Relaxed structures: Ba2AuP

Films of Ba2AuP with (11-20) faces were cut to different thicknesses. Each has the bulk's composition, and bare surfaces. Indices refer to the conventional cell of the ordered crystal (R-3m). The in-plane lattice was held at the bulk's, and all atoms relaxed.

Ba2AuP (R-3m), relaxed in HSE06:
{"group": "R-3m", "cell": {"a": 4.702, "c": 23.569}, "sites": [["Au", "3a", 0, 0, 0], ["Ba", "6c", 0, 0, 0.2375], ["P", "3b", 0, 0, 0.5]]}

The (11-20) surface of Ba2AuP (R-3m), 4.6 Å film, relaxed in HSE06:
8
Lattice="8.312 0.0843 0 -2.738 7.6706 0 0 0 15.3151" pbc="T T F"
Au -1.369 3.835 6.418
Ba 1.649 1.766 6.692
Ba 3.925 5.989 6.692
P 4.156 0.042 6.884
P 2.787 3.877 8.431
Ba 5.294 2.154 8.623
Ba 0.28 5.601 8.623
Au 0 0 8.897

The (11-20) surface of Ba2AuP (R-3m), 4.6 Å film, relaxed in PBEsol:
8
Lattice="7.9519 0 0 -2.696 7.5529 0 0 0 15.3151" pbc="T T F"
Au -1.348 3.776 6.477
Ba 1.487 1.745 6.668
Ba 3.769 5.808 6.668
P 3.976 0 6.842
P 2.628 3.776 8.474
Ba 5.117 2.031 8.647
Ba 0.139 5.522 8.647
Au 0 0 8.838

The (11-20) surface of Ba2AuP (R-3m), 4.6 Å film, relaxed in r2SCAN:
8
Lattice="8.1416 0.0207 0 -2.7407 7.6781 0 0 0 15.3151" pbc="T T F"
Au -1.37 3.839 6.45
Ba 1.555 1.772 6.67
Ba 3.846 5.927 6.67
P 4.071 0.01 6.845
P 2.7 3.849 8.47
Ba 5.216 2.088 8.645
Ba 0.185 5.611 8.645
Au 0 0 8.865

The (11-20) surface of Ba2AuP (R-3m), 9.3 Å film, relaxed in HSE06:
16
Lattice="8.312 0.0843 0 -2.738 7.6706 0 0 0 19.9453" pbc="T T F"
Ba 1.728 1.877 6.593
Au -1.369 3.835 6.586
Ba 3.846 5.878 6.593
P 4.156 0.042 6.668
P 2.787 3.877 8.646
Au 0 0 8.746
Ba 5.3 1.927 8.772
Ba 0.274 5.828 8.772
Ba 1.643 1.992 11.174
Au -1.369 3.835 11.199
Ba 3.931 5.763 11.174
P 4.156 0.042 11.299
P 2.787 3.877 13.278
Au 0 0 13.359
Ba 5.215 2.043 13.352
Ba 0.359 5.712 13.352

The (11-20) surface of Ba2AuP (R-3m), 9.3 Å film, relaxed in PBEsol:
16
Lattice="7.9519 0 0 -2.696 7.5529 0 0 0 19.9453" pbc="T T F"
Ba 1.536 1.836 6.632
Au -1.348 3.776 6.628
Ba 3.72 5.717 6.632
P 3.976 0 6.699
P 2.628 3.776 8.676
Au 0 0 8.799
Ba 5.123 1.85 8.797
Ba 0.133 5.703 8.797
Ba 1.481 1.927 11.149
Au -1.348 3.776 11.146
Ba 3.775 5.626 11.149
P 3.976 0 11.27
P 2.628 3.776 13.247
Au 0 0 13.317
Ba 5.068 1.941 13.313
Ba 0.188 5.612 13.313

The (11-20) surface of Ba2AuP (R-3m), 9.3 Å film, relaxed in r2SCAN:
16
Lattice="8.1416 0.0207 0 -2.7407 7.6781 0 0 0 19.9453" pbc="T T F"
P 4.071 0.01 6.634
Ba 1.612 1.866 6.585
Au -1.37 3.839 6.6
Ba 3.789 5.833 6.585
P 2.7 3.849 8.651
Au 0 0 8.783
Ba 5.22 1.884 8.767
Ba 0.181 5.815 8.767
Ba 1.551 1.976 11.179
Au -1.37 3.839 11.162
Ba 3.85 5.723 11.179
P 4.071 0.01 11.295
Au 0 0 13.345
P 2.7 3.849 13.312
Ba 5.159 1.994 13.36
Ba 0.242 5.705 13.36

The (11-20) surface of Ba2AuP (R-3m), 13.9 Å film, relaxed in HSE06:
24
Lattice="8.312 0.0843 0 -2.738 7.6706 0 0 0 24.5754" pbc="T T F"
Au -1.369 3.835 6.518
P 4.156 0.042 6.617
Ba 1.74 1.868 6.561
Ba 3.834 5.887 6.561
P 2.787 3.877 8.637
Au 0 0 8.745
Ba 5.326 1.93 8.739
Ba 0.248 5.825 8.739
Ba 1.692 2.049 11.109
Ba 3.882 5.706 11.109
P 4.156 0.042 11.161
Au -1.369 3.835 11.203
Au 0 0 13.373
P 2.787 3.877 13.415
Ba 5.251 1.87 13.466
Ba 0.323 5.884 13.466
Ba 1.617 1.99 15.837
Au -1.369 3.835 15.831
Ba 3.957 5.765 15.837
P 4.156 0.042 15.938
Ba 5.203 2.052 18.015
P 2.787 3.877 17.958
Ba 0.371 5.703 18.015
Au 0 0 18.058

The (11-20) surface of Ba2AuP (R-3m), 13.9 Å film, relaxed in PBEsol:
24
Lattice="7.9519 0 0 -2.696 7.5529 0 0 0 24.5754" pbc="T T F"
Ba 1.55 1.826 6.636
Au -1.348 3.776 6.6
Ba 3.706 5.727 6.636
P 3.976 0 6.691
P 2.628 3.776 8.699
Au 0 0 8.82
Ba 5.146 1.861 8.799
Ba 0.11 5.692 8.799
Ba 1.516 1.973 11.125
Ba 3.74 5.58 11.125
P 3.976 0 11.178
Au -1.348 3.776 11.194
Au 0 0 13.382
P 2.628 3.776 13.398
Ba 5.088 1.804 13.45
Ba 0.168 5.749 13.45
Ba 1.458 1.916 15.777
Au -1.348 3.776 15.756
Ba 3.798 5.637 15.777
P 3.976 0 15.877
Ba 5.054 1.95 17.94
P 2.628 3.776 17.885
Ba 0.202 5.603 17.94
Au 0 0 17.975

The (11-20) surface of Ba2AuP (R-3m), 13.9 Å film, relaxed in r2SCAN:
24
Lattice="8.1416 0.0207 0 -2.7407 7.6781 0 0 0 24.5754" pbc="T T F"
Ba 1.627 1.858 6.548
Au -1.37 3.839 6.532
Ba 3.774 5.841 6.548
P 4.071 0.01 6.585
P 2.7 3.849 8.637
Ba 5.243 1.893 8.732
Ba 0.158 5.805 8.732
Au 0 0 8.764
Ba 1.588 2.019 11.111
Ba 3.813 5.679 11.111
P 4.071 0.01 11.158
Au -1.37 3.839 11.178
Au 0 0 13.398
P 2.7 3.849 13.418
Ba 5.183 1.84 13.464
Ba 0.218 5.858 13.464
Ba 1.528 1.966 15.843
Au -1.37 3.839 15.811
Ba 3.873 5.732 15.843
P 4.071 0.01 15.938
Au 0 0 18.043
Ba 5.144 2.002 18.028
P 2.7 3.849 17.991
Ba 0.257 5.697 18.028

The (11-20) surface of Ba2AuP (R-3m), 18.5 Å film, relaxed in HSE06:
32
Lattice="8.312 0.0843 0 -2.738 7.6706 0 0 0 29.2056" pbc="T T F"
Ba 1.741 1.869 6.526
Au -1.369 3.835 6.474
Ba 3.833 5.886 6.526
P 4.156 0.042 6.571
P 2.787 3.877 8.611
Au 0 0 8.713
Ba 5.327 1.928 8.698
Ba 0.247 5.827 8.698
P 4.156 0.042 11.113
Ba 1.701 2.043 11.075
Au -1.369 3.835 11.138
Ba 3.873 5.712 11.075
Au 0 0 13.381
Ba 5.28 1.878 13.436
P 2.787 3.877 13.397
Ba 0.294 5.877 13.436
P 4.156 0.042 15.808
Ba 1.663 2.042 15.769
Au -1.369 3.835 15.824
Ba 3.911 5.713 15.769
Au 0 0 18.068
Ba 5.242 1.877 18.13
P 2.787 3.877 18.093
Ba 0.332 5.878 18.13
Ba 1.616 1.992 20.508
Au -1.369 3.835 20.492
Ba 3.958 5.763 20.508
P 4.156 0.042 20.595
P 2.787 3.877 22.635
Au 0 0 22.731
Ba 5.202 2.051 22.679
Ba 0.372 5.704 22.679

The (11-20) surface of Ba2AuP (R-3m), 18.5 Å film, relaxed in PBEsol:
32
Lattice="7.9519 0 0 -2.696 7.5529 0 0 0 29.2056" pbc="T T F"
Ba 1.551 1.828 6.638
Au -1.348 3.776 6.596
Ba 3.705 5.725 6.638
P 3.976 0 6.679
P 2.628 3.776 8.708
Au 0 0 8.823
Ba 5.146 1.858 8.793
Ba 0.11 5.695 8.793
Ba 1.526 1.967 11.128
Ba 3.73 5.586 11.128
P 3.976 0 11.169
Au -1.348 3.776 11.17
Au 0 0 13.408
P 2.628 3.776 13.415
Ba 5.112 1.818 13.457
Ba 0.144 5.735 13.457
Ba 1.492 1.958 15.748
Ba 3.764 5.595 15.748
P 3.976 0 15.79
Au -1.348 3.776 15.798
Au 0 0 18.035
P 2.628 3.776 18.036
Ba 5.078 1.81 18.077
Ba 0.178 5.743 18.077
Ba 1.458 1.919 20.412
Au -1.348 3.776 20.383
Ba 3.798 5.634 20.412
P 3.976 0 20.498
P 2.628 3.776 22.527
Au 0 0 22.61
Ba 5.053 1.949 22.568
Ba 0.203 5.604 22.568

The (11-20) surface of Ba2AuP (R-3m), 18.5 Å film, relaxed in r2SCAN:
32
Lattice="8.1416 0.0207 0 -2.7407 7.6781 0 0 0 29.2056" pbc="T T F"
P 4.071 0.01 6.537
Ba 1.628 1.858 6.512
Au -1.37 3.839 6.489
Ba 3.773 5.841 6.512
P 2.7 3.849 8.608
Au 0 0 8.731
Ba 5.243 1.892 8.69
Ba 0.158 5.807 8.69
P 4.071 0.01 11.11
Ba 1.598 2.014 11.074
Au -1.37 3.839 11.116
Ba 3.803 5.685 11.074
Au 0 0 13.39
Ba 5.207 1.852 13.434
P 2.7 3.849 13.398
Ba 0.193 5.846 13.434
P 4.071 0.01 15.808
Ba 1.564 2.007 15.772
Au -1.37 3.839 15.816
Ba 3.837 5.692 15.772
Au 0 0 18.09
Ba 5.173 1.846 18.131
P 2.7 3.849 18.096
Ba 0.228 5.853 18.131
Ba 1.528 1.968 20.515
Au -1.37 3.839 20.475
Ba 3.873 5.731 20.515
P 4.071 0.01 20.597
Au 0 0 22.716
Ba 5.143 2.002 22.694
P 2.7 3.849 22.669
Ba 0.258 5.697 22.694
